Relaxed structures: InSn3Te4

In InSn3Te4, one Sn atom in 12 (site 1 of 2) was replaced by Ga, Ge or Pb. All runs used one cell of 32 atoms, in which the atoms and the lattice relaxed.

InSn3Te4 (P4/mmm), relaxed in r2SCAN:
{"group": "P4/mmm", "cell": {"a": 4.472, "c": 12.742}, "sites": [["In", "1a", 0, 0, 0], ["Sn", "1b", 0, 0, 0.5], ["Sn", "2h", 0.5, 0.5, 0.2502], ["Te", "1c", 0.5, 0.5, 0], ["Te", "1d", 0.5, 0.5, 0.5], ["Te", "2g", 0, 0, 0.2498]]}

InSn3Te4 (P4/mmm), relaxed in HSE06:
{"group": "P4/mmm", "cell": {"a": 4.461, "c": 12.729}, "sites": [["In", "1a", 0, 0, 0], ["Sn", "1b", 0, 0, 0.5], ["Sn", "2h", 0.5, 0.5, 0.251], ["Te", "1c", 0.5, 0.5, 0], ["Te", "1d", 0.5, 0.5, 0.5], ["Te", "2g", 0, 0, 0.25]]}

InSn3Te4 (P4/mmm), relaxed in HSE12s:
{"group": "P4/mmm", "cell": {"a": 4.457, "c": 12.713}, "sites": [["In", "1a", 0, 0, 0], ["Sn", "1b", 0, 0, 0.5], ["Sn", "2h", 0.5, 0.5, 0.2507], ["Te", "1c", 0.5, 0.5, 0], ["Te", "1d", 0.5, 0.5, 0.5], ["Te", "2g", 0, 0, 0.2499]]}

Ga substituting for Sn (site 1 of 2) in InSn3Te4 (P4/mmm), 1 in 12, relaxed in r2SCAN:
{"group": "I4/mmm", "cell": {"a": 8.901, "c": 25.363}, "sites": [["Ga", "2a", 0, 0, 0], ["In", "4d", 0, 0.5, 0.25], ["In", "4e", 0, 0, 0.2473], ["Sn", "2b", 0, 0, 0.5], ["Sn", "4c", 0, 0.5, 0], ["Sn", "16m", 0.2497, 0.2497, 0.1236], ["Te", "4e", 0, 0, 0.1243], ["Te", "4e", 0, 0, 0.3743], ["Te", "8f", 0.25, 0.25, 0.25], ["Te", "8g", 0, 0.5, 0.1252], ["Te", "8h", 0.2476, 0.2476, 0]]}

Ga substituting for Sn (site 1 of 2) in InSn3Te4 (P4/mmm), 1 in 12, relaxed in PBEsol:
{"group": "I4/mmm", "cell": {"a": 8.795, "c": 25.035}, "sites": [["Ga", "2a", 0, 0, 0], ["In", "4d", 0, 0.5, 0.25], ["In", "4e", 0, 0, 0.247], ["Sn", "2b", 0, 0, 0.5], ["Sn", "4c", 0, 0.5, 0], ["Sn", "16m", 0.2498, 0.2498, 0.1239], ["Te", "4e", 0, 0, 0.1234], ["Te", "4e", 0, 0, 0.3741], ["Te", "8f", 0.25, 0.25, 0.25], ["Te", "8g", 0, 0.5, 0.1254], ["Te", "8h", 0.2467, 0.2467, 0]]}

Ga substituting for Sn (site 1 of 2) in InSn3Te4 (P4/mmm), 1 in 12, relaxed in HSE06:
{"group": "I4/mmm", "cell": {"a": 8.878, "c": 25.327}, "sites": [["Ga", "2a", 0, 0, 0], ["In", "4d", 0, 0.5, 0.25], ["In", "4e", 0, 0, 0.2471], ["Sn", "2b", 0, 0, 0.5], ["Sn", "4c", 0, 0.5, 0], ["Sn", "16m", 0.2498, 0.2498, 0.1233], ["Te", "4e", 0, 0, 0.1248], ["Te", "4e", 0, 0, 0.3743], ["Te", "8f", 0.25, 0.25, 0.25], ["Te", "8g", 0, 0.5, 0.1251], ["Te", "8h", 0.2482, 0.2482, 0]]}

Ge substituting for Sn (site 1 of 2) in InSn3Te4 (P4/mmm), 1 in 12, relaxed in r2SCAN:
{"group": "I4/mmm", "cell": {"a": 8.907, "c": 25.411}, "sites": [["Ge", "2a", 0, 0, 0], ["In", "4d", 0, 0.5, 0.25], ["In", "4e", 0, 0, 0.2487], ["Sn", "2b", 0, 0, 0.5], ["Sn", "4c", 0, 0.5, 0], ["Sn", "16m", 0.2495, 0.2495, 0.1243], ["Te", "4e", 0, 0, 0.1208], ["Te", "4e", 0, 0, 0.3749], ["Te", "8f", 0.25, 0.25, 0.25], ["Te", "8g", 0, 0.5, 0.1253], ["Te", "8h", 0.2442, 0.2442, 0]]}

Ge substituting for Sn (site 1 of 2) in InSn3Te4 (P4/mmm), 1 in 12, relaxed in PBEsol:
{"group": "I4/mmm", "cell": {"a": 8.799, "c": 25.095}, "sites": [["Ge", "2a", 0, 0, 0], ["In", "4d", 0, 0.5, 0.25], ["In", "4e", 0, 0, 0.2482], ["Sn", "2b", 0, 0, 0.5], ["Sn", "4c", 0, 0.5, 0], ["Sn", "16m", 0.2496, 0.2496, 0.1246], ["Te", "4e", 0, 0, 0.1205], ["Te", "4e", 0, 0, 0.3747], ["Te", "8f", 0.25, 0.25, 0.25], ["Te", "8g", 0, 0.5, 0.1253], ["Te", "8h", 0.2437, 0.2437, 0]]}

Ge substituting for Sn (site 1 of 2) in InSn3Te4 (P4/mmm), 1 in 12, relaxed in HSE06:
{"group": "I4/mmm", "cell": {"a": 8.884, "c": 25.388}, "sites": [["Ge", "2a", 0, 0, 0], ["In", "4d", 0, 0.5, 0.25], ["In", "4e", 0, 0, 0.2488], ["Sn", "2b", 0, 0, 0.5], ["Sn", "4c", 0, 0.5, 0], ["Sn", "16m", 0.2494, 0.2494, 0.124], ["Te", "4e", 0, 0, 0.1203], ["Te", "4e", 0, 0, 0.3751], ["Te", "8f", 0.25, 0.25, 0.25], ["Te", "8g", 0, 0.5, 0.1251], ["Te", "8h", 0.2439, 0.2439, 0]]}

Pb substituting for Sn (site 1 of 2) in InSn3Te4 (P4/mmm), 1 in 12, relaxed in r2SCAN:
{"group": "I4/mmm", "cell": {"a": 8.96, "c": 25.523}, "sites": [["In", "4d", 0, 0.5, 0.25], ["In", "4e", 0, 0, 0.251], ["Pb", "2a", 0, 0, 0], ["Sn", "2b", 0, 0, 0.5], ["Sn", "4c", 0, 0.5, 0], ["Sn", "16m", 0.25, 0.25, 0.125], ["Te", "4e", 0, 0, 0.1272], ["Te", "4e", 0, 0, 0.3749], ["Te", "8f", 0.25, 0.25, 0.25], ["Te", "8g", 0, 0.5, 0.1252], ["Te", "8h", 0.2472, 0.2472, 0.5]]}

Pb substituting for Sn (site 1 of 2) in InSn3Te4 (P4/mmm), 1 in 12, relaxed in PBEsol:
{"group": "I4/mmm", "cell": {"a": 8.849, "c": 25.205}, "sites": [["In", "4d", 0, 0.5, 0.25], ["In", "4e", 0, 0, 0.2511], ["Pb", "2a", 0, 0, 0], ["Sn", "2b", 0, 0, 0.5], ["Sn", "4c", 0, 0.5, 0], ["Sn", "16m", 0.25, 0.25, 0.125], ["Te", "4e", 0, 0, 0.1273], ["Te", "4e", 0, 0, 0.3749], ["Te", "8f", 0.25, 0.25, 0.25], ["Te", "8g", 0, 0.5, 0.1252], ["Te", "8h", 0.2472, 0.2472, 0.5]]}

Pb substituting for Sn (site 1 of 2) in InSn3Te4 (P4/mmm), 1 in 12, relaxed in HSE06:
{"group": "I4/mmm", "cell": {"a": 8.936, "c": 25.497}, "sites": [["In", "4d", 0, 0.5, 0.25], ["In", "4e", 0, 0, 0.251], ["Pb", "2a", 0, 0, 0], ["Sn", "2b", 0, 0, 0.5], ["Sn", "4c", 0, 0.5, 0], ["Sn", "16m", 0.25, 0.25, 0.1246], ["Te", "4e", 0, 0, 0.127], ["Te", "4e", 0, 0, 0.3751], ["Te", "8f", 0.25, 0.25, 0.25], ["Te", "8g", 0, 0.5, 0.125], ["Te", "8h", 0.2472, 0.2472, 0.5]]}

Pb substituting for Sn (site 1 of 2) in InSn3Te4 (P4/mmm), 1 in 12, relaxed in HSE12s:
{"group": "I4/mmm", "cell": {"a": 8.931, "c": 25.463}, "sites": [["In", "4d", 0, 0.5, 0.25], ["In", "4e", 0, 0, 0.251], ["Pb", "2a", 0, 0, 0], ["Sn", "2b", 0, 0, 0.5], ["Sn", "4c", 0, 0.5, 0], ["Sn", "16m", 0.25, 0.25, 0.1248], ["Te", "4e", 0, 0, 0.1271], ["Te", "4e", 0, 0, 0.375], ["Te", "8f", 0.25, 0.25, 0.25], ["Te", "8g", 0, 0.5, 0.1251], ["Te", "8h", 0.2472, 0.2472, 0.5]]}
